Relaxed structures: SbSI

A uniaxial stress strained SbSI along [100]. Positive strain is tensile. Indices refer to the conventional cell of the ordered crystal (P21/m). The atoms and the rest of the lattice relaxed, so that the only stress is the imposed one.

SbSI (P21/m), unstable to distortion according to a learned potential, relaxed in PBE+D3(BJ) (VASP):
{"group": "P2_1/m", "cell": {"a": 9.297, "b": 4.049, "c": 10.089, "beta": 90.95}, "sites": [["I", "2e", 0.0477, 0.75, 0.3361], ["I", "2e", 0.449, 0.75, 0.8339], ["S", "2e", 0.1571, 0.25, 0.0297], ["S", "2e", 0.3438, 0.25, 0.5245], ["Sb", "2e", 0.0874, 0.75, 0.8649], ["Sb", "2e", 0.4123, 0.75, 0.3618]]}

SbSI (P21/m), -0.5% uniaxial strain along [100], relaxed in PBE+D3(BJ) (VASP):
{"group": "P2_1/m", "cell": {"a": 9.251, "b": 4.05, "c": 10.113, "beta": 90.94}, "sites": [["I", "2e", 0.0467, 0.75, 0.3357], ["I", "2e", 0.4501, 0.75, 0.8337], ["S", "2e", 0.1579, 0.25, 0.0297], ["S", "2e", 0.343, 0.25, 0.5246], ["Sb", "2e", 0.0881, 0.75, 0.8654], ["Sb", "2e", 0.4116, 0.75, 0.3624]]}

SbSI (P21/m), -1% uniaxial strain along [100], relaxed in PBE+D3(BJ) (VASP):
{"group": "P2_1/m", "cell": {"a": 9.205, "b": 4.05, "c": 10.139, "beta": 90.95}, "sites": [["I", "2e", 0.0456, 0.75, 0.3355], ["I", "2e", 0.451, 0.75, 0.8333], ["S", "2e", 0.1588, 0.25, 0.0297], ["S", "2e", 0.3422, 0.25, 0.5246], ["Sb", "2e", 0.0887, 0.75, 0.866], ["Sb", "2e", 0.411, 0.75, 0.3629]]}

SbSI (P21/m), -1.5% uniaxial strain along [100], relaxed in PBE+D3(BJ) (VASP) (doubtful: the cells may differ in a second way, such as a distortion that only some of them made, so their differences needn't come from the stated change):
{"group": "P2_1/m", "cell": {"a": 9.159, "b": 4.051, "c": 10.164, "beta": 91.65}, "sites": [["I", "2e", 0.0429, 0.75, 0.3358], ["I", "2e", 0.4509, 0.75, 0.8321], ["S", "2e", 0.16, 0.25, 0.0317], ["S", "2e", 0.3418, 0.25, 0.5229], ["Sb", "2e", 0.0895, 0.75, 0.8677], ["Sb", "2e", 0.41, 0.75, 0.3623]]}

SbSI (P21/m), -1.5% uniaxial strain along [100], other dimensions held, relaxed in PBE+D3(BJ) (VASP):
{"group": "P2_1/m", "cell": {"a": 9.158, "b": 4.05, "c": 10.089, "beta": 90.76}, "sites": [["I", "2e", 0.0448, 0.75, 0.3362], ["I", "2e", 0.4522, 0.75, 0.8345], ["S", "2e", 0.1595, 0.25, 0.0299], ["S", "2e", 0.3414, 0.25, 0.5257], ["Sb", "2e", 0.0899, 0.75, 0.8657], ["Sb", "2e", 0.4098, 0.75, 0.3631]]}
